Relaxed structures: MgZnSe2

Biaxial strain was applied to MgZnSe2 in the (0001) plane. Positive strain is tensile. Indices refer to the conventional cell of the ordered crystal (R3m). On the cubic axes of the simpler crystal in which Mg and Zn aren't told apart, (0001) is of the type {111}. The atoms and the rest of the lattice relaxed, so that the only stress is the imposed one.

MgZnSe2 (R3m), -0.75% biaxial strain in the (0001) plane, relaxed in LDA (VASP):
{"group": "R3m", "cell": {"a": 4.011, "c": 20.056}, "sites": [["Mg", "3a", 0, 0, 0.9992], ["Se", "3a", 0, 0, 0.3793], ["Se", "3a", 0, 0, 0.8719], ["Zn", "3a", 0, 0, 0.4996]]}

MgZnSe2 (R3m), +0.75% biaxial strain in the (0001) plane, relaxed in LDA (VASP):
{"group": "R3m", "cell": {"a": 4.071, "c": 19.832}, "sites": [["Mg", "3a", 0, 0, 0.0001], ["Se", "3a", 0, 0, 0.3784], ["Se", "3a", 0, 0, 0.8713], ["Zn", "3a", 0, 0, 0.5002]]}

MgZnSe2 (R3m), +1.5% biaxial strain in the (0001) plane, relaxed in LDA (VASP):
{"group": "R3m", "cell": {"a": 4.101, "c": 19.72}, "sites": [["Mg", "3a", 0, 0, 0.0006], ["Se", "3a", 0, 0, 0.3779], ["Se", "3a", 0, 0, 0.871], ["Zn", "3a", 0, 0, 0.5005]]}

MgZnSe2 (R3m), +1.5% biaxial strain in the (0001) plane, other dimensions held, relaxed in LDA (VASP):
{"group": "R3m", "cell": {"a": 4.101, "c": 19.945}, "sites": [["Mg", "3a", 0, 0, 0.0003], ["Se", "3a", 0, 0, 0.3783], ["Se", "3a", 0, 0, 0.8713], ["Zn", "3a", 0, 0, 0.5002]]}
